Relaxed structures: Ba2HgAsBi

Films of Ba2HgAsBi with (100) faces were cut to different thicknesses. Each has the bulk's composition, and bare surfaces. Indices refer to the conventional cell of the ordered crystal (Cmc21). The in-plane lattice was held at the bulk's, and all atoms relaxed.

The (100) surface of Ba2HgAsBi (Cmc21), 4.8 Å film, relaxed in PBEsol:
20
Lattice="8.3672 0 0 0 17.2485 0 0 0 15.3875" pbc="T T F"
Ba 3.795 7.616 4.905
Ba 7.979 9.633 4.905
As 2.351 5.258 5.999
As 6.534 11.99 5.999
Ba 8.148 3.756 6.757
Ba 3.965 13.492 6.757
Bi 6.409 7.182 6.935
Hg 0.955 7.272 6.895
Hg 5.139 9.977 6.895
Bi 2.226 10.066 6.935
Bi 2.226 1.442 8.452
Hg 5.139 1.353 8.492
Bi 6.409 15.807 8.452
Hg 0.955 15.896 8.492
Ba 3.965 4.868 8.631
Ba 8.148 12.381 8.631
As 6.534 3.366 9.388
As 2.351 13.882 9.388
Ba 7.979 1.008 10.483
Ba 3.795 16.24 10.483

The (100) surface of Ba2HgAsBi (Cmc21), 4.8 Å film, relaxed in r2SCAN:
20
Lattice="8.4981 0 0 0 17.5817 0 0 0 15.3875" pbc="T T F"
Ba 3.829 7.705 4.809
Ba 8.078 9.877 4.809
As 2.357 5.361 5.979
As 6.606 12.22 5.979
Ba 8.345 3.732 6.795
Hg 0.942 7.407 6.798
Bi 6.524 7.353 6.795
Bi 2.275 10.228 6.795
Hg 5.191 10.175 6.798
Ba 4.096 13.85 6.795
Bi 2.275 1.438 8.593
Hg 5.191 1.384 8.59
Ba 4.096 5.059 8.592
Ba 8.345 12.523 8.592
Bi 6.524 16.144 8.593
Hg 0.942 16.198 8.59
As 6.606 3.43 9.408
As 2.357 14.152 9.408
Ba 8.078 1.086 10.578
Ba 3.829 16.496 10.578

The (100) surface of Ba2HgAsBi (Cmc21), 7.2 Å film, relaxed in PBEsol:
30
Lattice="8.3672 0 0 0 17.2485 0 0 0 17.7749" pbc="T T F"
Hg 8.324 0.119 5.665
Hg 4.141 17.13 5.665
Bi 2.193 1.902 5.847
Bi 6.377 15.346 5.847
As 2.057 6.15 6.42
As 6.241 11.098 6.42
Ba 7.929 4.189 6.67
Ba 4.323 8.36 6.737
Ba 0.139 8.888 6.737
Ba 3.745 13.06 6.67
Ba 0.802 0.312 8.887
As 6.654 2.396 8.887
Ba 3.878 4.1 8.887
Hg 1.614 6.598 8.887
Bi 6.557 6.757 8.887
Bi 2.373 10.492 8.887
Hg 5.798 10.65 8.887
Ba 8.062 13.148 8.887
As 2.47 14.852 8.887
Ba 4.986 16.936 8.887
Ba 4.323 8.36 11.038
Ba 0.139 8.888 11.038
Ba 7.929 4.189 11.105
Ba 3.745 13.06 11.105
As 2.057 6.15 11.355
As 6.241 11.098 11.355
Bi 2.193 1.902 11.928
Bi 6.377 15.346 11.928
Hg 8.324 0.119 12.11
Hg 4.141 17.13 12.11

The (100) surface of Ba2HgAsBi (Cmc21), 7.2 Å film, relaxed in r2SCAN:
30
Lattice="8.4981 0 0 0 17.5817 0 0 0 17.7749" pbc="T T F"
Hg 0.024 0.066 5.578
Hg 4.273 17.516 5.578
Bi 2.235 1.877 5.808
Bi 6.484 15.704 5.808
As 2.066 6.295 6.404
As 6.315 11.287 6.404
Ba 8.068 4.264 6.65
Ba 4.344 8.551 6.732
Ba 0.095 9.031 6.732
Ba 3.819 13.318 6.65
Ba 0.757 0.276 8.887
As 6.757 2.439 8.887
Ba 3.997 4.206 8.887
Hg 1.663 6.692 8.887
Bi 6.597 6.878 8.887
Bi 2.348 10.704 8.887
Hg 5.912 10.89 8.887
Ba 8.246 13.376 8.887
As 2.508 15.142 8.887
Ba 5.006 17.306 8.887
Ba 4.344 8.551 11.043
Ba 0.095 9.031 11.043
Ba 8.068 4.264 11.125
Ba 3.819 13.318 11.125
As 2.066 6.295 11.371
As 6.315 11.287 11.371
Bi 2.235 1.877 11.967
Bi 6.484 15.704 11.967
Hg 0.024 0.066 12.197
Hg 4.273 17.516 12.197

The (100) surface of Ba2HgAsBi (Cmc21), 9.5 Å film, relaxed in PBEsol:
40
Lattice="8.3672 0 0 0 17.2485 0 0 0 20.1624" pbc="T T F"
Bi 2.335 1.366 6.392
As 1.99 6.116 6.373
Ba 4.306 8.298 6.424
Ba 0.123 8.95 6.424
As 6.173 11.132 6.373
Bi 6.519 15.883 6.392
Ba 7.909 4.244 6.692
Ba 3.726 13.005 6.692
Hg 5.27 1.217 6.872
Hg 1.086 16.032 6.872
Bi 6.579 7.039 8.646
Bi 2.396 10.209 8.646
Ba 3.302 3.96 8.723
Ba 7.486 13.289 8.723
Hg 1.336 6.85 8.809
Hg 5.519 10.399 8.809
As 6.214 2.86 8.987
As 2.03 14.388 8.987
Ba 8.26 0.553 9.212
Ba 4.076 16.695 9.212
Ba 4.076 8.071 10.95
Ba 8.26 9.178 10.95
As 2.03 5.764 11.176
As 6.214 11.485 11.176
Hg 5.519 1.775 11.353
Ba 7.486 4.664 11.44
Ba 3.302 12.584 11.44
Hg 1.336 15.474 11.353
Bi 2.396 1.585 11.516
Bi 6.579 15.663 11.516
Hg 1.086 7.407 13.29
Hg 5.27 9.841 13.29
Ba 3.726 4.381 13.47
Ba 7.909 12.868 13.47
Ba 0.123 0.326 13.739
Ba 4.306 16.923 13.739
As 6.173 2.508 13.789
Bi 6.519 7.258 13.771
Bi 2.335 9.99 13.771
As 1.99 14.741 13.789
